SrPbP (P4/nmm)

SrPbP was modelled from SrSnP (P4/nmm) by replacing Sn by Pb.

How was it computed?
We optimised the atoms and lattice with plane-wave PBEsol in our DFT code, keeping the symmetry. For comparison we relaxed it with the hybrid HSE06 (our DFT code) and the machine-learned potential MACE-MPA-0.

Computing times, on virtual CPUs of a shared Intel Xeon server
Method | k-points | One run
PBEsol (our DFT code) | 9×9×4 | 94 s on 1 CPU
OFR2 (VASP) | 9×9×4 | not given
r2SCAN (our DFT code) | 9×9×4 | 1.7 min on 1 CPU
HSE12s (our DFT code) | 7×7×3 | 3.2 min on 2 CPUs
HSE06 (our DFT code) | 7×7×3 | 2.5 min on 2 CPUs
MACE-MPA-0 | n/a | under 1 s on 1 CPU
One run is the wall time to compute the 6-atom cell from scratch, at fixed geometry with those k-points, plus any analysis of its bands, orbitals and charges, which differs between methods.

The formation energy's elemental references include orthorhombic P. HSE06 tends to make a metal's bands too wide and its moments too large, so a GGA is often nearer to measurement. The density of states is a broadened average over interpolated bands, and can be 20% or more from the value at the Fermi level itself.

Where are the atoms?
The crystal is tetragonal (P4/nmm). Its primitive cell in extended XYZ format, in Å:
6
Lattice="4.3767 0 0 0 4.3767 0 0 0 9.108" pbc="T T T"
P 2.188 0 7.59
P 0 2.188 1.518
Sr 2.188 0 1.483
Sr 0 2.188 7.625
Pb 2.188 0 5.043
Pb 0 2.188 4.065

What does the calculation predict?
Property | Method and value
Formation energy (eV/atom) | PBEsol gives −0.683, HSE06 gives −0.741, MACE-MPA-0 gives −0.683
Volume per atom (Å³) | PBEsol gives 29.08, HSE06 gives 30.06, MACE-MPA-0 gives 30.89
Bulk modulus (GPa) | PBEsol gives 42, HSE06 gives 41, MACE-MPA-0 gives 31
Density of states at E_F (states/eV per atom) | PBEsol gives 0.26, HSE06 gives 0.23
Shear modulus (GPa) | PBEsol gives 23, HSE06 gives 24, MACE-MPA-0 gives 15
Debye temperature from elasticity (K) | PBEsol gives 207, HSE06 gives 212, MACE-MPA-0 gives 171

It has no band gap in PBEsol, and the states at the Fermi level are mainly Pb p and P p. It has none in HSE12s or HSE06 either.

What is known of its stability?
At 0 K, PBEsol finds no imaginary vibration at the zone centre, though MACE-MPA-0 finds it unstable, with imaginary vibration in a supercell of 24 atoms (down to 26i cm⁻¹).